Relaxed structures: Al2CS

In Al2CS, every Al atom was replaced by Sc, Ga or In. Each began in the structure of Al2CS, and the atoms and the lattice relaxed within its symmetry.

Sc2CS (P3m1), relaxed in PBE (GPAW):
{"group": "P3m1", "cell": {"a": 3.803, "c": 6.396}, "sites": [["C", "1a", 0, 0, 0.3709], ["S", "1b", "1/3", "2/3", 0.8713], ["Sc", "1a", 0, 0, 0.0501], ["Sc", "1b", "1/3", "2/3", 0.4577]]}

Ga2CS (P3m1), relaxed in PBE (GPAW) (doubtful):
{"group": "P3m1", "cell": {"a": 3.537, "c": 6.243}, "sites": [["C", "1a", 0, 0, 0.3813], ["Ga", "1a", 0, 0, 0.0621], ["Ga", "1b", "1/3", "2/3", 0.438], ["S", "1b", "1/3", "2/3", 0.8685]]}

In2CS (P3m1), relaxed in PBE (GPAW):
{"group": "P3m1", "cell": {"a": 3.836, "c": 6.717}, "sites": [["C", "1a", 0, 0, 0.3823], ["In", "1a", 0, 0, 0.0586], ["In", "1b", "1/3", "2/3", 0.4454], ["S", "1b", "1/3", "2/3", 0.8637]]}

Ga2CS (P3m1), held on the lattice of Al2CS, relaxed in PBE (GPAW):
{"group": "P3m1", "cell": {"a": 3.459, "c": 6.097}, "sites": [["C", "1a", 0, 0, 0.3836], ["Ga", "1a", 0, 0, 0.0615], ["Ga", "1b", "1/3", "2/3", 0.4432], ["S", "1b", "1/3", "2/3", 0.8617]]}
